Cubic BaMgZrTiO6 from first principles

BaMgZrTiO6 was built from Ba2ZrTiO6 (Fm-3m; itself made from BaTiO3 by substitution) by replacing 50% of the Ba by Pb in an ordered pattern, then replacing Pb by Mg.

We optimised the atoms and lattice with plane-wave PBEsol in GPAW, keeping the symmetry. We then ran the hybrid HSE06 (VASP) on the result. For comparison we relaxed it with PBE+U (VASP; U = 3 eV on Ti d) and the machine-learned potential MACE-MPA-0.

Computing times, on virtual CPUs of a shared server
Method | k-points | One run
PBEsol (GPAW) | 6×6×6 | 3.2 min on 2 CPUs
PBE+U (VASP) | 6×6×6 | not given
rSCAN (VASP) | 6×6×6 | not given
HSE06 (VASP) | 3×3×3 | not given
MACE-MPA-0 | n/a | under 1 s on 1 CPU
One run is the wall time to compute the 10-atom cell from scratch, at fixed geometry with those k-points, plus any analysis of its bands, orbitals and charges, which differs between methods.

A machine-learned potential finds that this structure, once disturbed, distorts and gains at least 173 meV per atom.

{"space_group": "F-43m (No. 216)", "abc_angstrom": [8.022, 8.022, 8.022], "angles": [90, 90, 90], "sites": [["O", "24f", 0, 0, 0.2431], ["Ti", "4a", 0, 0, 0], ["Zr", "4b", 0, 0, 0.5], ["Mg", "4d", 0.25, 0.25, 0.75], ["Ba", "4c", 0.25, 0.25, 0.25]]}

Zr has 6 O at 2.06 Å; Ti has 6 O at 1.95 Å.

At 0 K, MACE-MPA-0 finds it unstable, with imaginary vibration at the zone centre (down to 247i cm⁻¹).

Method | Band gap (eV) | Formation energy (eV/atom) | Volume per atom (Å³) | Harmonic-mean electron mass (m_e)
PBEsol | 1.53 | −2.913 | 12.91 | 0.347
HSE06 | 2.84 | n/a | n/a | n/a
PBE+U | 1.34 | n/a | 13.45 | 0.341
MACE-MPA-0 | n/a | −2.943 | 13.41 | n/a

In PBEsol the gap is direct; the valence edge is mainly O p; the conduction edge is mainly Mg s.